Crystal record: BaLaFeTaO6 (I-4)

This crystal was built from BaLaFeNbO6 (I-4) by replacing Nb by Ta.

Method
Structure relaxed by r2SCAN in the program VASP. Relaxed separately: PBEsol (VASP), the machine-learned potential MACE-MPA-0 and WC (GPAW).

Computing times, on virtual CPUs of a shared Intel Xeon server
Method | k-points | One run
r2SCAN (VASP) | 8×8×8 | not given
PBEsol (VASP) | 8×8×8 | not given
WC (GPAW) | 8×8×8 | 6.3 min on 8 CPUs
SCAN+rVV10 (VASP) | 8×8×8 | not given
MS2 (VASP) | 8×8×8 | not given
HSE06 (VASP) | 4×4×4 | not given
MACE-MPA-0 | n/a | under 1 s on 1 CPU
PBEsol+DMFT (w2dynamics) | 8×8×8 | not given
One run is the wall time to compute the 10-atom cell from scratch, at fixed geometry with those k-points, plus any analysis of its bands, orbitals and charges, which differs between methods. DMFT's k-points and times are for primitive cells, which can have fewer atoms, and one run covers its bands and all the iterations of its loop.

r2SCAN often misses the gap of magnetic compounds like this one. Optical values are for the mean permittivity over polarisations, from direct transitions, broadened by 0.1 eV or more, and lack excitons, local fields and phonons. They have a k-mesh of their own (12×12×12), which can leave them a few per cent off. Free electrons have Gaussian fillings of 0.2 eV here, and an assumed damping of 0.1 eV. In tests on transparent crystals, the index at 589 nm was typically 11% too high in PBEsol and 6% too high in r2SCAN. In tests on known metals, the reflectance of orange or red light was typically 5 points off, but up to 30 in coloured ones such as copper and gold. Where d or f shells are partly filled, semilocal DFT can put their empty levels several eV too low, or make an insulator a metal, and the spectrum is then far off. In tests on known crystals, the index and extinction at 193 nm were typically 0.1 off, and at times 0.6. Bulk BaLaFeTaO6 was computed with parallel spins. At its relaxed geometry under PBEsol, one antiparallel start ends about 95 meV per magnetic atom higher, and no other order was tried.

Properties
Property | r2SCAN | PBEsol | MACE-MPA-0 | WC
Formation energy (eV/atom) | −3.035 | −2.793 | n/a | −2.735
Spin moment per atom (μB) | 0.40 | 0.40 | n/a | 0.40
Volume per atom (Å³) | 13.21 | 12.92 | 14.05 | 13.01
Reflectance at 589 nm (%) | 12.4 | 16.5 | n/a | n/a
Refractive index at 589 nm | 2.06 | 2.35 | n/a | n/a
Extinction coefficient at 193 nm | 1.26 | 1.21 | n/a | n/a

It has no band gap in r2SCAN, and the states at the Fermi level are mainly Fe d. Dynamical mean-field theory (PBEsol+DMFT in w2dynamics; U = 7.2 eV and J = 0.82 eV on Fe d; a static U of 8 eV on O p; no 4f states) describes the paramagnet at 600 K. Such results depend on U and J, and a gap is typically 0.6 eV off. The paramagnet is an insulator, whose states are 91% Fe d just below the gap and 6% just above. It has a gap of about 2.1 eV and unscreened d moments of up to 3.8 μB.

Stability
At 0 K, MACE-MPA-0 finds it unstable, with imaginary vibration at the zone centre (down to 105i cm⁻¹).

Structure
data_BaLaFeTaO6
_symmetry_space_group_name_H-M 'I-4'
_symmetry_Int_Tables_number 82
_cell_length_a 5.655
_cell_length_b 5.655
_cell_length_c 8.262
_cell_angle_alpha 90
_cell_angle_beta 90
_cell_angle_gamma 90
loop_
_atom_site_label
_atom_site_fract_x
_atom_site_fract_y
_atom_site_fract_z
O1 0 0.5 0.0084
O2 0.2946 0.3071 0.2325
Fe1 0.5 0 0.25
Ta1 0 0.5 0.25
Ba1 0 0 0
La1 0 0 0.5